Monoclinic Sr2CaSnTe4 from first principles

The starting structure is a calculated one from the Alexandria database (agm004820262).

Our DFT code relaxed the cell in r2SCAN, with our DFT code's soft PAW datasets, plane waves to 500 eV, Gaussian smearing of 0.02 eV. That geometry also served for the hybrid HSE06 (VASP). A copy was also relaxed with PBEsol (our DFT code) and the machine-learned potential PET-MAD-S 1.6.

Computing times, on virtual CPUs of a shared AMD EPYC server
Method | k-points | One run
r2SCAN (our DFT code) | 3×5×3 | 43 s on 1 CPU
PBEsol (our DFT code) | 3×5×3 | 30 s on 1 CPU
rSCAN (GPAW) | 3×5×3 | not given
mTASK (VASP) | 3×5×3 | not given
HISS (our DFT code) | 2×3×2 | 62 s on 1 CPU
HSE06 (VASP) | 2×3×2 | not given
PET-MAD-S 1.6 | n/a | under 1 s on 1 CPU
One run is the wall time to compute the 8-atom cell from scratch, at fixed geometry with those k-points, plus any analysis of its bands, orbitals and charges, which differs between methods.

Spin-orbit coupling is left out of the properties listed below, though the crystal holds Te.

The crystal is monoclinic (P2/m). Its primitive cell in extended XYZ format, in Å:
8
Lattice="8.0297 0 -0.0008 0 4.6319 0 -2.6725 0 7.5886" pbc="T T T"
Ca 4.015 2.316 0
Sr 0 0 0
Sr -1.336 2.316 3.794
Sn 2.679 0 3.794
Te 0.091 0 5.727
Te 5.266 0 1.86
Te 1.427 2.316 1.918
Te 3.93 2.316 5.67

Sr has 6 Te at 3.33 to 3.34 Å; Ca has 6 Te at 3.22 Å; Sn has 6 Te at 3.23 Å.

Property | r2SCAN | HSE06 | PBEsol | PET-MAD-S 1.6
Band gap (eV) | 2.04 | 2.32 | 1.57 | n/a
Formation energy (eV/atom) | −1.538 | n/a | −1.329 | −1.555
Volume per atom (Å³) | 35.28 | n/a | 33.80 | 34.90
Mean static permittivity | 22.7 | n/a | 19.3 | n/a
Bulk modulus (GPa) | n/a | n/a | 39 | 38
Harmonic-mean hole mass (m_e) | 0.79 | n/a | 0.81 | n/a
Mean electronic permittivity | 7.50 | n/a | 8.66 | n/a

In r2SCAN the gap is indirect; the valence edge is mainly Te p and Sn s; the conduction edge is mainly Sr d and Ca d.

At 0 K, r2SCAN finds no imaginary vibration at the zone centre.